Relaxed structures: Ti2O

In Ti2O, every O atom was replaced by C or N. Each began in the structure of Ti2O, and the atoms and the lattice relaxed within its symmetry.

Ti2O (Cmcm), relaxed in r2SCAN (our DFT code):
{"group": "Cmcm", "cell": {"a": 2.877, "b": 11.243, "c": 4.445}, "sites": [["O", "4c", 0, 0.3119, 0.25], ["Ti", "4c", 0, 0.0551, 0.75], ["Ti", "4c", 0, 0.3272, 0.75]]}

Ti2O (Cmcm), relaxed in PBEsol (our DFT code):
{"group": "Cmcm", "cell": {"a": 2.879, "b": 11.154, "c": 4.384}, "sites": [["O", "4c", 0, 0.3135, 0.25], ["Ti", "4c", 0, 0.0556, 0.75], ["Ti", "4c", 0, 0.3235, 0.75]]}

Ti2O (Cmcm), relaxed in LDA (VASP):
{"group": "Cmcm", "cell": {"a": 2.861, "b": 11.072, "c": 4.32}, "sites": [["O", "4c", 0, 0.3142, 0.25], ["Ti", "4c", 0, 0.0552, 0.75], ["Ti", "4c", 0, 0.3224, 0.75]]}

Ti2C (Cmcm), relaxed in r2SCAN (our DFT code):
{"group": "Cmcm", "cell": {"a": 3.042, "b": 11.981, "c": 4.325}, "sites": [["C", "4c", 0, 0.3157, 0.25], ["Ti", "4c", 0, 0.0681, 0.75], ["Ti", "4c", 0, 0.3091, 0.75]]}

Ti2C (Cmcm), relaxed in PBEsol (our DFT code):
{"group": "Cmcm", "cell": {"a": 3.02, "b": 11.88, "c": 4.291}, "sites": [["C", "4c", 0, 0.3157, 0.25], ["Ti", "4c", 0, 0.0675, 0.75], ["Ti", "4c", 0, 0.3091, 0.75]]}

Ti2C (Cmcm), relaxed in LDA (VASP):
{"group": "Cmcm", "cell": {"a": 2.998, "b": 11.745, "c": 4.256}, "sites": [["C", "4c", 0, 0.316, 0.25], ["Ti", "4c", 0, 0.0661, 0.75], ["Ti", "4c", 0, 0.3095, 0.75]]}

Ti2N (Cmcm), relaxed in PBEsol (our DFT code):
{"group": "Cmcm", "cell": {"a": 2.94, "b": 11.25, "c": 4.313}, "sites": [["N", "4c", 0, 0.316, 0.25], ["Ti", "4c", 0, 0.0607, 0.75], ["Ti", "4c", 0, 0.3125, 0.75]]}

Ti2N (Cmcm), relaxed in LDA (VASP):
{"group": "Cmcm", "cell": {"a": 2.919, "b": 11.163, "c": 4.26}, "sites": [["N", "4c", 0, 0.3166, 0.25], ["Ti", "4c", 0, 0.0592, 0.75], ["Ti", "4c", 0, 0.3122, 0.75]]}

Ti2C (Cmcm), held on the lattice of Ti2O, relaxed in r2SCAN (our DFT code):
{"group": "Cmcm", "cell": {"a": 2.877, "b": 11.246, "c": 4.444}, "sites": [["C", "4c", 0, 0.3154, 0.25], ["Ti", "4c", 0, 0.0584, 0.75], ["Ti", "4c", 0, 0.3141, 0.75]]}

Ti2C (Cmcm), held on the lattice of Ti2O, relaxed in PBEsol (our DFT code):
{"group": "Cmcm", "cell": {"a": 2.879, "b": 11.154, "c": 4.384}, "sites": [["C", "4c", 0, 0.3161, 0.25], ["Ti", "4c", 0, 0.0571, 0.75], ["Ti", "4c", 0, 0.3138, 0.75]]}

Ti2C (Cmcm), held on the lattice of Ti2O, relaxed in LDA (VASP):
{"group": "Cmcm", "cell": {"a": 2.861, "b": 11.074, "c": 4.319}, "sites": [["C", "4c", 0, 0.3171, 0.25], ["Ti", "4c", 0, 0.0546, 0.75], ["Ti", "4c", 0, 0.3134, 0.75]]}
